Relaxed structures: CoPb2I6

In CoPb2I6, every Pb atom was replaced by Ge, Sr, Sn or Ba. Each began in the structure of CoPb2I6, and the atoms and the lattice relaxed within its symmetry.

CoGe2I6 (C2/m), spin-polarized, relaxed in rVV10:
{"group": "C2/m", "cell": {"a": 15.411, "b": 4.211, "c": 10.001, "beta": 105.03}, "sites": [["Co", "2a", 0, 0, 0], ["Ge", "4i", 0.1668, 0.5, 0.3299], ["I", "4i", 0.0207, 0, 0.2902], ["I", "4i", 0.1289, 0.5, 0.0214], ["I", "4i", 0.1884, 0.5, 0.6454]]}

CoSr2I6 (C2/m), spin-polarized, relaxed in rVV10:
{"group": "C2/m", "cell": {"a": 13.816, "b": 4.552, "c": 10.377, "beta": 92.08}, "sites": [["Co", "2a", 0, 0, 0], ["I", "4i", 0.0642, 0, 0.2447], ["I", "4i", 0.1368, 0.5, 0.9501], ["I", "4i", 0.1369, 0.5, 0.5619], ["Sr", "4i", 0.2448, 0.5, 0.2698]]}

CoSn2I6 (C2/m), spin-polarized, relaxed in rVV10:
{"group": "C2/m", "cell": {"a": 15.87, "b": 4.341, "c": 10.314, "beta": 103.57}, "sites": [["Co", "2a", 0, 0, 0], ["I", "4i", 0.015, 0, 0.2785], ["I", "4i", 0.1242, 0.5, 0.0161], ["I", "4i", 0.1826, 0.5, 0.6517], ["Sn", "4i", 0.1669, 0.5, 0.3276]]}

CoBa2I6 (C2/m), spin-polarized, unstable to distortion according to a learned potential, relaxed in rVV10:
{"group": "C2/m", "cell": {"a": 13.779, "b": 4.756, "c": 10.629, "beta": 91.44}, "sites": [["Ba", "4i", 0.2481, 0, 0.7342], ["Co", "2a", 0, 0, 0], ["I", "4i", 0.0575, 0, 0.2389], ["I", "4i", 0.1342, 0.5, 0.5551], ["I", "4i", 0.1353, 0.5, 0.9517]]}

CoSn2I6 (C2/m), held on the lattice of CoPb2I6, spin-polarized, relaxed in r2SCAN+rVV10:
{"group": "C2/m", "cell": {"a": 16.2, "b": 4.319, "c": 10.405, "beta": 104.14}, "sites": [["Co", "2a", 0, 0, 0], ["I", "4i", 0.0107, 0, 0.2706], ["I", "4i", 0.1218, 0.5, 0.0257], ["I", "4i", 0.1979, 0.5, 0.6606], ["Sn", "4i", 0.1603, 0.5, 0.3286]]}

CoSn2I6 (C2/m), held on the lattice of CoPb2I6, spin-polarized, relaxed in rVV10:
{"group": "C2/m", "cell": {"a": 15.622, "b": 4.406, "c": 10.608, "beta": 103.72}, "sites": [["Co", "2a", 0, 0, 0], ["I", "4i", 0.0124, 0, 0.2679], ["I", "4i", 0.127, 0.5, 0.0209], ["I", "4i", 0.1812, 0.5, 0.644], ["Sn", "4i", 0.1665, 0.5, 0.3254]]}
